Monoclinic LiAgMn2F6 from first principles

The starting structure is that of AgCuF3 (P-1), with Cu replaced by Mn, and the Ag on one of its sites replaced by Li.

VASP relaxed the atoms and the lattice in PBE+U, with PBE PAW potentials (Li_sv, F, Mn_pv, Ag), a 520 eV cutoff, Gaussian smearing of 0.05 eV, U = 3.9 eV on Mn d and 4×4×3 k-points along the computed cell's own vectors. r2SCAN was run once at that geometry, with no U, from the same starting spins. The spins are collinear and spin–orbit coupling is left out, so no moment has an orbital part. An atom's moment is the part within a sphere round it, so the atoms' moments needn't add up to the cell's. In a test, such moments on V to Ni lay typically 0.2 to 0.4 μB from measured ordered moments. In a test, a search of spin orders like the one below ended with antiparallel spins for three in four known antiferromagnets, and with parallel ones for seven in eight ferromagnets.

Computing times, on virtual CPUs of a shared Intel Xeon server
Method | k-points | Work | Runs | Total CPU time
PBE+U (VASP) | 4×4×3 | 1 cell of 20 atoms, relaxed | 6 | 2.2 h
r2SCAN (VASP) | 4×4×3 | 1 cell of 20 atoms, fixed geometry | 1 | 55 min
A total includes any relaxation, mostly from another method's geometry, and further runs for band edges, spin states, other properties or references, whose cells and meshes can differ.

The PBE+U formation energy is against the pure elements, each relaxed by the same method but with no U on Mn. It includes the fitted corrections of Wang et al. (2021) that the Materials Project uses: −0.462 eV for each F and −1.668 eV for each Mn. In a test on known compounds, such values lay typically 0.05 eV per atom from measured enthalpies, and over 0.18 in one case of ten. It doesn't show whether the crystal is stable against other compounds.

The crystal is monoclinic (P21/m). Its 20-atom cell in POSCAR format:
LiAgMn2F6
1.0
5.7023 -0.0672 -0.0123
0.0484 5.5838 -0.0257
0.0181 0.0374 8.1546
Li F Mn Ag
2 12 4 2
Direct
0.487 0.4911 0.75
0.513 0.5089 0.25
0.6701 0.6682 0.9215
0.3299 0.3318 0.0785
0.8219 0.1727 0.0312
0.1781 0.8273 0.9688
0.6701 0.6682 0.5785
0.3299 0.3318 0.4215
0.8219 0.1727 0.4688
0.1781 0.8273 0.5312
0.114 0.4357 0.75
0.886 0.5643 0.25
0.5203 0.1435 0.75
0.4797 0.8565 0.25
0 0.5 0
0.5 0 0
0 0.5 0.5
0.5 0 0.5
0.9472 0.9964 0.75
0.0528 0.0036 0.25

Spin moments in μB, in the same order of atoms:
PBE+U: 0.00 0.00 0.00 0.00 0.00 0.00 0.00 0.00 0.00 0.00 0.00 0.00 0.00 0.00 4.67 −4.67 −4.67 4.67 0.00 0.00
r2SCAN: 0.00 0.00 0.00 0.00 0.00 0.00 0.00 0.00 0.00 0.00 0.00 0.00 0.00 0.00 4.61 −4.61 −4.61 4.61 0.00 0.00

Net spin moment of the 20-atom cell: PBE+U gives 0.00 μB, r2SCAN gives 0.00 μB
Formation energy: PBE+U gives −2.629 eV/atom
Volume: PBE+U gives 12.98 Å³ per atom

In PBE+U the state given has antiparallel spins that cancel, and a gap at the computed k-points. Its spins started with sizes of 5 μB on Mn. The crystal was first relaxed from a start with parallel spins, and two other patterns of signs were then tried at that geometry. The lower lay 14 meV per atom of Mn below the first state, so it was relaxed in its turn and is the one given. The first had parallel spins, with a net moment of 20.00 μB for this cell. An order that wasn't tried may lie lower. The relaxation kept the symmetry of the atoms and their starting spins. Any distortions of under 0.02 Å were then averaged out. The crystal started in the space group P-1 and ended in P21/m. That change may belong to this one state at 0 K, and need not be seen in a sample.